Relaxed structures: RuSb

Films of RuSb with (010) faces were cut to different thicknesses. Each has the bulk's composition, and bare surfaces. The in-plane lattice was held at the bulk's, and all atoms relaxed.

RuSb (Pnma), relaxed in PBEsol (our DFT code):
{"group": "Pnma", "cell": {"a": 5.844, "b": 3.816, "c": 6.506}, "sites": [["Ru", "4c", 0.0074, 0.25, 0.7962], ["Sb", "4c", 0.1979, 0.25, 0.4152]]}

The (010) surface of RuSb (Pnma), 3.8 Å film, relaxed in PBEsol (our DFT code):
8
Lattice="6.5079 0 0 0 5.848 0 0 0 14.9027" pbc="T T F"
Sb 3.254 1.458 6.091
Sb 0 4.382 6.091
Ru 1.623 0 7.451
Ru 4.884 0 7.451
Ru 1.631 2.924 7.451
Ru 4.877 2.924 7.451
Sb 0 1.465 8.811
Sb 3.254 4.389 8.811

The (010) surface of RuSb (Pnma), 3.8 Å film, relaxed in r2SCAN (VASP):
8
Lattice="6.5996 0 0 0 5.8839 0 0 0 14.9027" pbc="T T F"
Sb 3.3 1.471 6.113
Sb 0 4.413 6.113
Ru 1.65 0 7.451
Ru 4.95 0 7.451
Ru 1.65 2.942 7.451
Ru 4.949 2.942 7.451
Sb 0 1.471 8.789
Sb 3.3 4.413 8.789

The (010) surface of RuSb (Pnma), 5.7 Å film, relaxed in PBEsol (our DFT code):
12
Lattice="6.5079 0 0 0 5.848 0 0 0 16.8054" pbc="T T F"
Sb 2.791 1.124 6.542
Sb 0.463 4.048 6.542
Ru 5.172 0.096 6.57
Ru 4.59 3.02 6.57
Sb 5.899 1.765 8.403
Ru 1.97 2.844 8.403
Sb 3.862 4.689 8.403
Ru 1.284 5.768 8.403
Ru 5.172 0.096 10.235
Ru 4.59 3.02 10.235
Sb 2.791 1.124 10.263
Sb 0.463 4.048 10.263

The (010) surface of RuSb (Pnma), 5.7 Å film, relaxed in r2SCAN (VASP):
12
Lattice="6.5996 0 0 0 5.8839 0 0 0 16.8054" pbc="T T F"
Sb 2.85 1.144 6.548
Sb 0.449 4.086 6.548
Ru 5.229 0.086 6.581
Ru 4.67 3.028 6.581
Sb 6.002 1.765 8.403
Ru 1.987 2.866 8.403
Sb 3.898 4.707 8.403
Ru 1.313 5.808 8.403
Ru 5.229 0.086 10.224
Ru 4.67 3.028 10.224
Sb 2.85 1.144 10.257
Sb 0.449 4.086 10.257

The (010) surface of RuSb (Pnma), 7.6 Å film, relaxed in PBEsol (our DFT code):
16
Lattice="6.5079 0 0 0 5.848 0 0 0 18.7081" pbc="T T F"
Sb 2.844 1.082 6.397
Sb 0.41 4.006 6.397
Ru 5.196 0.044 6.733
Ru 4.565 2.968 6.733
Ru 1.907 2.863 8.198
Ru 1.347 5.787 8.198
Sb 5.928 1.739 8.517
Sb 3.834 4.663 8.517
Sb 2.674 1.185 10.191
Sb 0.58 4.109 10.191
Ru 5.161 0.061 10.51
Ru 4.601 2.985 10.51
Ru 1.942 2.88 11.975
Ru 1.311 5.804 11.975
Sb 6.098 1.842 12.311
Sb 3.664 4.766 12.311

The (010) surface of RuSb (Pnma), 7.6 Å film, relaxed in r2SCAN (VASP):
16
Lattice="6.5996 0 0 0 5.8839 0 0 0 18.7081" pbc="T T F"
Sb 2.898 1.123 6.399
Sb 0.402 4.065 6.399
Ru 5.248 0.045 6.741
Ru 4.651 2.987 6.741
Ru 1.911 2.9 8.193
Ru 1.389 5.842 8.193
Sb 6.028 1.741 8.507
Sb 3.871 4.683 8.507
Sb 2.728 1.201 10.201
Sb 0.571 4.143 10.201
Ru 5.211 0.042 10.515
Ru 4.689 2.984 10.515
Ru 1.949 2.897 11.967
Ru 1.351 5.839 11.967
Sb 6.198 1.819 12.309
Sb 3.702 4.761 12.309

The (010) surface of RuSb (Pnma), 9.5 Å film, relaxed in PBEsol (our DFT code):
20
Lattice="6.5079 0 0 0 5.848 0 0 0 20.6108" pbc="T T F"
Sb 2.819 1.117 6.462
Sb 0.435 4.041 6.462
Ru 5.189 0.083 6.676
Ru 4.573 3.007 6.676
Ru 1.93 2.856 8.296
Ru 1.324 5.78 8.296
Sb 5.965 1.784 8.437
Sb 3.796 4.708 8.437
Ru 5.193 0.029 10.305
Sb 2.647 1.187 10.305
Ru 4.569 2.953 10.305
Sb 0.607 4.111 10.305
Sb 5.965 1.784 12.174
Sb 3.796 4.708 12.174
Ru 1.93 2.856 12.315
Ru 1.324 5.78 12.315
Ru 5.189 0.083 13.935
Ru 4.573 3.007 13.935
Sb 2.819 1.117 14.149
Sb 0.435 4.041 14.149

The (010) surface of RuSb (Pnma), 9.5 Å film, relaxed in r2SCAN (VASP):
20
Lattice="6.5996 0 0 0 5.8839 0 0 0 20.6108" pbc="T T F"
Sb 2.881 1.141 6.464
Sb 0.419 4.083 6.464
Ru 5.245 0.075 6.707
Ru 4.654 3.017 6.707
Ru 1.94 2.879 8.287
Ru 1.36 5.821 8.287
Sb 6.075 1.785 8.442
Sb 3.825 4.727 8.442
Ru 5.239 0.003 10.305
Sb 2.696 1.211 10.305
Ru 4.661 2.945 10.305
Sb 0.604 4.153 10.305
Sb 6.075 1.785 12.169
Sb 3.825 4.727 12.169
Ru 1.94 2.879 12.324
Ru 1.36 5.821 12.324
Ru 5.245 0.075 13.903
Ru 4.654 3.017 13.903
Sb 2.881 1.141 14.147
Sb 0.419 4.083 14.147
